Relaxed structures: TaW2Mo4

One point defect at a time was put into TaW2Mo4: W-on-Ta antisite; W vacancy (8-fold site); Ta-on-W antisite (8-fold site). The perfect cell has 35 atoms. Its lattice was held, and the atoms relaxed.

TaW2Mo4 (I4mm), relaxed in r2SCAN+SOC:
{"group": "I4mm", "cell": {"a": 3.171, "c": 22.28}, "sites": [["Mo", "2a", 0, 0, 0.4274], ["Mo", "2a", 0, 0, 0.7169], ["Mo", "2a", 0, 0, 0.8584], ["Mo", "2a", 0, 0, 0.9993], ["Ta", "2a", 0, 0, 0.1435], ["W", "2a", 0, 0, 0.2861], ["W", "2a", 0, 0, 0.5684]]}

A neutral W-on-Ta antisite in TaW2Mo4 (I4mm), 35-atom cell, relaxed in r2SCAN:
{"group": "I4", "cell": {"a": 7.091, "c": 22.278}, "sites": [["Mo", "2a", 0, 0, 0.4272], ["Mo", "2a", 0, 0, 0.7169], ["Mo", "2a", 0, 0, 0.8584], ["Mo", "2a", 0, 0, 0.9995], ["Mo", "8c", 0.0991, 0.7016, 0.2162], ["Mo", "8c", 0.1, 0.7001, 0.3581], ["Mo", "8c", 0.1002, 0.7001, 0.9276], ["Mo", "8c", 0.1007, 0.6999, 0.4995], ["Ta", "8c", 0.0996, 0.7, 0.6435], ["W", "2a", 0, 0, 0.1429], ["W", "2a", 0, 0, 0.2859], ["W", "2a", 0, 0, 0.5685], ["W", "8c", 0.0991, 0.7017, 0.0691], ["W", "8c", 0.1008, 0.6999, 0.786]]}

A neutral W-on-Ta antisite in TaW2Mo4 (I4mm), 35-atom cell, relaxed in PBEsol:
{"group": "I4", "cell": {"a": 7.049, "c": 22.142}, "sites": [["Mo", "2a", 0, 0, 0.4272], ["Mo", "2a", 0, 0, 0.7168], ["Mo", "2a", 0, 0, 0.8585], ["Mo", "2a", 0, 0, 0.9994], ["Mo", "8c", 0.0991, 0.7015, 0.2161], ["Mo", "8c", 0.1, 0.7001, 0.3581], ["Mo", "8c", 0.1002, 0.7001, 0.9276], ["Mo", "8c", 0.1007, 0.6999, 0.4994], ["Ta", "8c", 0.0998, 0.7, 0.6435], ["W", "2a", 0, 0, 0.143], ["W", "2a", 0, 0, 0.286], ["W", "2a", 0, 0, 0.5686], ["W", "8c", 0.0992, 0.7015, 0.0692], ["W", "8c", 0.1007, 0.6999, 0.7862]]}

A neutral W-on-Ta antisite in TaW2Mo4 (I4mm), 35-atom cell, relaxed in r2SCAN+SOC:
{"group": "I4", "cell": {"a": 7.092, "c": 22.28}, "sites": [["Mo", "2a", 0, 0, 0.4273], ["Mo", "2a", 0, 0, 0.7169], ["Mo", "2a", 0, 0, 0.8584], ["Mo", "2a", 0, 0, 0.9994], ["Mo", "8c", 0.0991, 0.7016, 0.2162], ["Mo", "8c", 0.1, 0.7001, 0.3581], ["Mo", "8c", 0.1001, 0.7001, 0.9277], ["Mo", "8c", 0.1007, 0.6999, 0.4995], ["Ta", "8c", 0.0996, 0.7, 0.6435], ["W", "2a", 0, 0, 0.1429], ["W", "2a", 0, 0, 0.2859], ["W", "2a", 0, 0, 0.5685], ["W", "8c", 0.0991, 0.7017, 0.0691], ["W", "8c", 0.1007, 0.6999, 0.786]]}

A neutral W vacancy (8-fold site) in TaW2Mo4 (I4mm), 35-atom cell, relaxed in r2SCAN:
{"group": "I4", "cell": {"a": 7.091, "c": 22.278}, "sites": [["Mo", "2a", 0, 0, 0.4259], ["Mo", "2a", 0, 0, 0.7167], ["Mo", "2a", 0, 0, 0.8581], ["Mo", "2a", 0, 0, 0.999], ["Mo", "8c", 0.0991, 0.699, 0.927], ["Mo", "8c", 0.0994, 0.702, 0.2181], ["Mo", "8c", 0.1003, 0.7019, 0.3578], ["Mo", "8c", 0.1004, 0.6997, 0.4991], ["Ta", "2a", 0, 0, 0.1437], ["Ta", "8c", 0.1009, 0.6992, 0.6438], ["W", "2a", 0, 0, 0.5681], ["W", "8c", 0.0999, 0.7, 0.0685], ["W", "8c", 0.101, 0.6991, 0.7863]]}

A neutral W vacancy (8-fold site) in TaW2Mo4 (I4mm), 35-atom cell, relaxed in PBEsol:
{"group": "I4", "cell": {"a": 7.049, "c": 22.142}, "sites": [["Mo", "2a", 0, 0, 0.4261], ["Mo", "2a", 0, 0, 0.7167], ["Mo", "2a", 0, 0, 0.858], ["Mo", "2a", 0, 0, 0.9988], ["Mo", "8c", 0.0991, 0.6989, 0.927], ["Mo", "8c", 0.0996, 0.702, 0.218], ["Mo", "8c", 0.1003, 0.7022, 0.3578], ["Mo", "8c", 0.1003, 0.6999, 0.499], ["Ta", "2a", 0, 0, 0.1439], ["Ta", "8c", 0.1007, 0.6992, 0.6438], ["W", "2a", 0, 0, 0.5683], ["W", "8c", 0.0999, 0.7001, 0.0685], ["W", "8c", 0.101, 0.6989, 0.7863]]}

A neutral W vacancy (8-fold site) in TaW2Mo4 (I4mm), 35-atom cell, relaxed in r2SCAN+SOC:
{"group": "I4", "cell": {"a": 7.092, "c": 22.28}, "sites": [["Mo", "2a", 0, 0, 0.426], ["Mo", "2a", 0, 0, 0.7167], ["Mo", "2a", 0, 0, 0.8581], ["Mo", "2a", 0, 0, 0.9989], ["Mo", "8c", 0.099, 0.699, 0.9271], ["Mo", "8c", 0.0994, 0.7021, 0.2181], ["Mo", "8c", 0.1003, 0.7019, 0.3578], ["Mo", "8c", 0.1004, 0.6997, 0.4991], ["Ta", "2a", 0, 0, 0.1437], ["Ta", "8c", 0.1008, 0.6992, 0.6438], ["W", "2a", 0, 0, 0.5682], ["W", "8c", 0.0999, 0.7, 0.0685], ["W", "8c", 0.1007, 0.6991, 0.7863]]}

A neutral Ta-on-W antisite (8-fold site) in TaW2Mo4 (I4mm), 35-atom cell, relaxed in r2SCAN:
{"group": "I4", "cell": {"a": 7.091, "c": 22.278}, "sites": [["Mo", "2a", 0, 0, 0.4277], ["Mo", "2a", 0, 0, 0.7169], ["Mo", "2a", 0, 0, 0.8584], ["Mo", "2a", 0, 0, 0.9993], ["Mo", "8c", 0.0994, 0.7001, 0.9274], ["Mo", "8c", 0.1, 0.7, 0.4995], ["Mo", "8c", 0.1009, 0.6984, 0.3588], ["Mo", "8c", 0.1011, 0.6983, 0.2164], ["Ta", "2a", 0, 0, 0.1435], ["Ta", "2a", 0, 0, 0.2863], ["Ta", "8c", 0.0995, 0.7, 0.6434], ["W", "2a", 0, 0, 0.5685], ["W", "8c", 0.1001, 0.7, 0.0683], ["W", "8c", 0.1001, 0.7001, 0.786]]}

A neutral Ta-on-W antisite (8-fold site) in TaW2Mo4 (I4mm), 35-atom cell, relaxed in PBEsol:
{"group": "I4", "cell": {"a": 7.049, "c": 22.142}, "sites": [["Mo", "2a", 0, 0, 0.4278], ["Mo", "2a", 0, 0, 0.7168], ["Mo", "2a", 0, 0, 0.8584], ["Mo", "2a", 0, 0, 0.9992], ["Mo", "8c", 0.0994, 0.7001, 0.9275], ["Mo", "8c", 0.0999, 0.7, 0.4994], ["Mo", "8c", 0.1009, 0.6986, 0.3588], ["Mo", "8c", 0.101, 0.6984, 0.2163], ["Ta", "2a", 0, 0, 0.1434], ["Ta", "2a", 0, 0, 0.2864], ["Ta", "8c", 0.0996, 0.7, 0.6434], ["W", "2a", 0, 0, 0.5686], ["W", "8c", 0.0999, 0.7001, 0.7861], ["W", "8c", 0.1, 0.7, 0.0683]]}

A neutral Ta-on-W antisite (8-fold site) in TaW2Mo4 (I4mm), 35-atom cell, relaxed in r2SCAN+SOC:
{"group": "I4", "cell": {"a": 7.092, "c": 22.28}, "sites": [["Mo", "2a", 0, 0, 0.4278], ["Mo", "2a", 0, 0, 0.7169], ["Mo", "2a", 0, 0, 0.8584], ["Mo", "2a", 0, 0, 0.9993], ["Mo", "8c", 0.0994, 0.7001, 0.9275], ["Mo", "8c", 0.1, 0.7, 0.4994], ["Mo", "8c", 0.1009, 0.6985, 0.3588], ["Mo", "8c", 0.101, 0.6983, 0.2164], ["Ta", "2a", 0, 0, 0.1435], ["Ta", "2a", 0, 0, 0.2863], ["Ta", "8c", 0.0996, 0.7, 0.6434], ["W", "2a", 0, 0, 0.5685], ["W", "8c", 0.1001, 0.7, 0.0683], ["W", "8c", 0.1001, 0.7001, 0.786]]}
